Tetragonal ScTi4Ir5 from first principles

The starting structure is a calculated one from the Alexandria database (agm003638573).

We optimised the atoms and lattice with plane-wave r2SCAN in our DFT code, keeping the symmetry. We then ran the hybrid HSE06 (our DFT code) on the result. For comparison we relaxed it with PBEsol (our DFT code) and the machine-learned potential PET-OMAD-S.

Computing times, on virtual CPUs of a shared AMD EPYC server
Method | k-points | One run
r2SCAN (our DFT code) | 12×12×2 | 72 s on 1 CPU
r2SCAN (VASP) | 12×12×2 | not given
PBEsol (our DFT code) | 12×12×2 | 38 s on 1 CPU
rMS-RPBEl (VASP) | 12×12×2 | not given
r2SCAN+SOC (our DFT code) | 12×12×2 | 77 s on 2 CPUs
HSE06 (our DFT code) | 11×11×2 | 34 s on 8 CPUs
PET-OMAD-S | n/a | under 1 s on 1 CPU
One run is the wall time to compute the 10-atom cell from scratch, at fixed geometry with those k-points, plus any analysis of its bands, orbitals and charges, which differs between methods.

HSE06 tends to make a metal's bands too wide and its moments too large, so a GGA is often nearer to measurement. The density of states is a broadened average over interpolated bands, and can be 20% or more from the value at the Fermi level itself.

Property | r2SCAN | HSE06 | PBEsol | PET-OMAD-S
Formation energy (eV/atom) | −0.972 | n/a | −0.872 | −0.871
Volume per atom (Å³) | 15.24 | n/a | 14.95 | 14.95
Bulk modulus (GPa) | n/a | n/a | 228 | 207
Density of states at E_F (states/eV per atom) | 0.74 | 0.50 | 0.82 | n/a
Shear modulus (GPa) | n/a | n/a | 90 | 80
Debye temperature from elasticity (K) | n/a | n/a | 353 | 333

It has no band gap in r2SCAN, and the states at the Fermi level are mainly Ti d and Ir d. It has none in HSE06 either.

At 0 K, PBEsol finds no imaginary vibration at the zone centre, though PET-OMAD-S finds it unstable, with imaginary vibration in a supercell of 40 atoms (down to 29i cm⁻¹).

The crystal is tetragonal (P4/mmm). Its primitive cell in JSON:
{"lattice_angstrom": [[2.9677, 0.0, 0.0], [0.0, 2.9677, 0.0], [0.0, 0.0, 17.3063]], "species": ["Sc", "Ti", "Ti", "Ti", "Ti", "Ir", "Ir", "Ir", "Ir", "Ir"], "fractional": [[0.0, 0.0, 0.0], [0.0, 0.0, 0.2031], [0.0, 0.0, 0.7969], [0.0, 0.0, 0.4009], [0.0, 0.0, 0.5991], [0.5, 0.5, 0.5], [0.5, 0.5, 0.112], [0.5, 0.5, 0.888], [0.5, 0.5, 0.3015], [0.5, 0.5, 0.6985]]}